Crystal record: SnPb2STe2 (C2/c)

SnPb2STe2 was modelled from SnGe2STe2 (Imm2; itself made from GeTe by substitution) by replacing Ge by Pb, then rearranging the Pb and Sn atoms into a pattern of space group C2/c.

VASP relaxed the cell in HSE06, with PBE PAW potentials (S, Sn_d, Te_GW, Pb_d), a 450 eV cutoff, Gaussian smearing of 0.02 eV, 25% exact exchange screened at 0.2 1/Å, and energies, forces and stresses corrected to twice the k-points along each axis by r2SCAN's change. A copy was also relaxed with r2SCAN (VASP).

Computing times, on virtual CPUs of a shared Intel Xeon server
Method | k-points | One run
HSE06 (VASP) | 2×2×2 | 5.7 min on 8 CPUs
r2SCAN (VASP) | 4×4×4 | 2.9 min on 6 CPUs
MS1 (VASP) | 4×4×4 | 6 min on 2 CPUs
HSE12 (VASP) | 2×2×2 | 3.6 min on 8 CPUs
One run is the wall time to compute the 12-atom cell from scratch, at fixed geometry with those k-points, plus any analysis of its bands, orbitals and charges, which differs between methods. Semilocal runs correct the energies, forces and stresses of HSE06 (VASP) for a coarse k-mesh, and a single run's time leaves them out.

A machine-learned potential finds that this structure, once disturbed, distorts and gains at least 7 meV per atom. Spin-orbit coupling is left out of the properties listed below, though the crystal holds Pb and Te. The formation energy's elemental references include the S8 molecule. The HSE06 k-mesh is coarse, which can put its gap about 0.05 eV off.

The crystal is monoclinic (C2/c). Its primitive cell in POSCAR format:
SnPb2STe2
1.0
-2.2148 -3.1587 6.659
2.2148 3.1587 6.659
-4.426 6.315 0
S Pb Sn Te
2 4 2 4
Direct
0.0877 0.5877 0.25
0.5877 0.0877 0.75
0.8359 0.8359 0.5
0.3395 0.3395 0
0.6883 0.6883 0
0.4872 0.4872 0.5
0.1884 0.1884 0.5
0.9871 0.9871 0
0.7701 0.2557 0.2518
0.2557 0.7701 0.7482
0.4054 0.9198 0.2482
0.9198 0.4054 0.7518

At 0 K, the machine-learned potential PET-OMat-S finds it unstable, with imaginary vibration at the zone centre (down to 61i cm⁻¹).

Property | HSE06 | r2SCAN
Band gap (eV) | 0.48 | 0.33
Formation energy (eV/atom) | −0.391 | −0.440
Volume per atom (Å³) | 31.04 | 31.27

In HSE06 the valence edge is mainly Te p and Sn s. PBEsol in the program VASP disagrees on the band gap, giving 0.00 eV.